Relaxed structures: SnGe3TeSe3

Biaxial strain was applied to SnGe3TeSe3 in the (001) plane. Positive strain is tensile. Indices refer to the conventional cell of the ordered crystal (Pm). The atoms and the rest of the lattice relaxed, so that the only stress is the imposed one.

SnGe3TeSe3 (Pm), +0.8% biaxial strain in the (001) plane, relaxed in rVV10:
{"group": "Pm", "cell": {"a": 4.598, "b": 4.138, "c": 11.613, "beta": 90.62}, "sites": [["Ge", "1a", 0.3556, 0, 0.6166], ["Ge", "1b", 0.6204, 0.5, 0.3777], ["Ge", "1b", 0.9168, 0.5, 0.8591], ["Se", "1a", 0.9919, 0, 0.3658], ["Se", "1b", 0.5191, 0.5, 0.1575], ["Se", "1b", 0.9907, 0.5, 0.6392], ["Sn", "1a", 0.1032, 0, 0.1274], ["Te", "1a", 0.5022, 0, 0.8568]]}

SnGe3TeSe3 (Pm), +1.6% biaxial strain in the (001) plane, relaxed in rVV10:
{"group": "Pm", "cell": {"a": 4.635, "b": 4.171, "c": 11.556, "beta": 90.52}, "sites": [["Ge", "1a", 0.3535, 0, 0.6154], ["Ge", "1b", 0.6212, 0.5, 0.3782], ["Ge", "1b", 0.9146, 0.5, 0.86], ["Se", "1a", 0.9876, 0, 0.3661], ["Se", "1b", 0.5173, 0.5, 0.1574], ["Se", "1b", 0.9941, 0.5, 0.6397], ["Sn", "1a", 0.107, 0, 0.1273], ["Te", "1a", 0.5047, 0, 0.856]]}

SnGe3TeSe3 (Pm), +2.4% biaxial strain in the (001) plane, relaxed in rVV10:
{"group": "Pm", "cell": {"a": 4.671, "b": 4.203, "c": 11.501, "beta": 90.43}, "sites": [["Ge", "1a", 0.3547, 0, 0.6147], ["Ge", "1b", 0.6202, 0.5, 0.3785], ["Ge", "1b", 0.9148, 0.5, 0.8608], ["Se", "1a", 0.9818, 0, 0.3662], ["Se", "1b", 0.5122, 0.5, 0.1572], ["Se", "1b", 0.9997, 0.5, 0.6398], ["Sn", "1a", 0.1069, 0, 0.1274], ["Te", "1a", 0.5095, 0, 0.8554]]}

SnGe3TeSe3 (Pm), +2.4% biaxial strain in the (001) plane, other dimensions held, relaxed in rVV10:
{"group": "Pm", "cell": {"a": 4.672, "b": 4.203, "c": 11.668, "beta": 90.78}, "sites": [["Ge", "1a", 0.3525, 0, 0.6179], ["Ge", "1b", 0.6232, 0.5, 0.3763], ["Ge", "1b", 0.9142, 0.5, 0.8581], ["Se", "1a", 0.9861, 0, 0.3652], ["Se", "1b", 0.5138, 0.5, 0.1577], ["Se", "1b", 0.9957, 0.5, 0.6397], ["Sn", "1a", 0.1072, 0, 0.1294], ["Te", "1a", 0.5074, 0, 0.8557]]}
